Relaxed structures: Co2AlSi2

Shear strain was applied to Co2AlSi2 between [1-100] and [11-20]. The strain is the decrease of the right angle between them, in hundredths of a radian. Only the atoms relaxed in the strained cells.

Co2AlSi2 (P-3m1), +1.12% shear strain between [1-100] and [11-20], relaxed in r2SCAN (VASP):
{"group": "P-1", "cell": {"a": 3.872, "b": 3.891, "c": 4.583, "alpha": 90.0, "beta": 90.0, "gamma": 119.52}, "sites": [["Al", "1a", 0, 0, 0], ["Co", "2i", 0.3333, 0.6661, 0.162], ["Si", "2i", 0.3333, 0.6678, 0.652]]}

Co2AlSi2 (P-3m1), +1.12% shear strain between [1-100] and [11-20], relaxed in PBEsol (VASP):
{"group": "P-1", "cell": {"a": 3.876, "b": 3.895, "c": 4.583, "alpha": 90.0, "beta": 90.0, "gamma": 119.52}, "sites": [["Al", "1a", 0, 0, 0], ["Co", "2i", 0.3333, 0.666, 0.1616], ["Si", "2i", 0.3333, 0.6679, 0.652]]}

Co2AlSi2 (P-3m1), +2.25% shear strain between [1-100] and [11-20], relaxed in r2SCAN (VASP):
{"group": "P-1", "cell": {"a": 3.853, "b": 3.892, "c": 4.583, "alpha": 90.0, "beta": 90.0, "gamma": 119.03}, "sites": [["Al", "1a", 0, 0, 0], ["Co", "2i", 0.3333, 0.6656, 0.162], ["Si", "2i", 0.3333, 0.6689, 0.652]]}

Co2AlSi2 (P-3m1), +2.25% shear strain between [1-100] and [11-20], relaxed in PBEsol (VASP):
{"group": "P-1", "cell": {"a": 3.857, "b": 3.895, "c": 4.583, "alpha": 90.0, "beta": 90.0, "gamma": 119.03}, "sites": [["Al", "1a", 0, 0, 0], ["Co", "2i", 0.3333, 0.6654, 0.1616], ["Si", "2i", 0.3333, 0.6691, 0.652]]}

Co2AlSi2 (P-3m1), +3.38% shear strain between [1-100] and [11-20], relaxed in r2SCAN (VASP):
{"group": "P-1", "cell": {"a": 3.834, "b": 3.892, "c": 4.583, "alpha": 90.0, "beta": 90.0, "gamma": 118.54}, "sites": [["Al", "1a", 0, 0, 0], ["Co", "2i", 0.3333, 0.665, 0.162], ["Si", "2i", 0.3333, 0.6701, 0.6519]]}

Co2AlSi2 (P-3m1), +3.38% shear strain between [1-100] and [11-20], relaxed in PBEsol (VASP):
{"group": "P-1", "cell": {"a": 3.838, "b": 3.895, "c": 4.583, "alpha": 90.0, "beta": 90.0, "gamma": 118.54}, "sites": [["Al", "1a", 0, 0, 0], ["Co", "2i", 0.3332, 0.6647, 0.1617], ["Si", "2i", 0.3333, 0.6703, 0.6519]]}
